Computed properties of Ni3Cu3Si2 (R-3m)

Ni3Cu3Si2 was derived from Ni3Cu3Sn2 (R-3m; itself made from Ni3Sn by substitution) by replacing Sn by Si.

Method
PBE: plane-wave DFT (VASP), gave the structure
PET-OMat-S: machine-learned potential, relaxed for itself
r2SCAN: meta-GGA DFT (VASP), relaxed for itself

Computing times, on virtual CPUs of a shared server
Method | k-points | One run
PBE (VASP) | 11×11×11 | 3.6 min on 2 CPUs
r2SCAN (VASP) | 11×11×11 | 3.1 min on 8 CPUs
PET-OMat-S | n/a | under 1 s on 1 CPU
One run is the wall time to compute the 8-atom cell from scratch, at fixed geometry with those k-points, plus any analysis of its bands, orbitals and charges, which differs between methods.

A machine-learned potential finds that this structure, once disturbed, distorts and gains at least 41 meV per atom. The density of states is a broadened average over interpolated bands, and can be 20% or more from the value at the Fermi level itself. The properties listed below are for a state with no moment on Ni.

Properties
Method | Formation energy (eV/atom) | Volume per atom (Å³) | Density of states at E_F (states/eV per atom)
PBE | −0.220 | 11.41 | 0.41
PET-OMat-S | −0.213 | 11.31 | n/a
r2SCAN | n/a | 11.00 | 0.38

It has no band gap in PBE, and the states at the Fermi level are mainly Ni d.

Stability
At 0 K, PET-OMat-S finds almost no stiffness against one strain.

Structure
Trigonal, R-3m (No. 166, hexagonal axes), with a = 3.995 Å, c = 19.820 Å
Ni 6c (0, 0, 0.3759), 3b (0, 0, 1/2)
Cu 3a (0, 0, 0), 6c (0, 0, 0.1256)
Si 6c (0, 0, 0.2544)